Tetragonal SrCaW2S6 from first principles

This crystal was built from SrCaMo2O6 (P4/mmm; itself made from SrMoO3 by substitution) by replacing Mo by W, then replacing O by S.

Method
PBEsol: plane-wave DFT (Quantum ESPRESSO), gave the structure
PET-OMAD-S: machine-learned potential, relaxed for itself

Computing times, on virtual CPUs of a shared server
Method | k-points | One run
PBEsol (Quantum ESPRESSO) | 7×7×3 | 2.1 min on 6 CPUs
PET-OMAD-S | n/a | under 1 s on 1 CPU
One run is the wall time to compute the 10-atom cell from scratch, at fixed geometry with those k-points, plus any analysis of its bands, orbitals and charges, which differs between methods.

A machine-learned potential finds that this structure, once disturbed, distorts and gains at least 186 meV per atom. The density of states is a broadened average over interpolated bands, and can be 20% or more from the value at the Fermi level itself. The orbitals' densities at the program's own Fermi level add up to more than the PBEsol density of states. Two such values in three are over 10% too low, and some by half. The formation energy's elemental references include the S8 molecule.

Structure
The crystal is tetragonal (P4/mmm). Its primitive cell in fractional coordinates:
a, b, c = 4.698, 4.698, 9.367 Å; α, β, γ = 90°, 90°, 90°
S 0 0 0
S 0.5 0 0.7404
S 0 0.5 0.7404
S 0 0 0.5
S 0.5 0 0.2596
S 0 0.5 0.2596
Ca 0.5 0.5 0.5
Sr 0.5 0.5 0
W 0 0 0.761
W 0 0 0.239

Properties
Formation energy (eV/atom): PBEsol gives −0.893
Volume per atom (Å³): PBEsol gives 20.68, PET-OMAD-S gives 20.66
Density of states at E_F (states/eV per atom): PBEsol gives 0.32

It has no band gap in PBEsol, and the states at the Fermi level are mainly W d and S p.

Stability
At 0 K, PET-OMAD-S finds it unstable, with imaginary vibration at the zone centre (down to 109i cm⁻¹).